Relaxed structures: ZrSn3S8

In ZrSn3S8, a fraction x of the S atoms was replaced by Te. Every composition used one cell of 12 atoms with 8 of these sites, and the atoms and the lattice relaxed.

ZrSn3S8 (P2/m), relaxed in rev-vdW-DF2 (VASP):
{"group": "P2/m", "cell": {"a": 8.59, "b": 3.673, "c": 8.776, "beta": 95.05}, "sites": [["S", "2m", 0.2086, 0, 0.5418], ["S", "2m", 0.2888, 0, 0.9557], ["S", "2n", 0.0371, 0.5, 0.2079], ["S", "2n", 0.458, 0.5, 0.2909], ["Sn", "1e", 0.5, 0.5, 0], ["Sn", "2m", 0.2471, 0, 0.2471], ["Zr", "1f", 0, 0.5, 0.5]]}
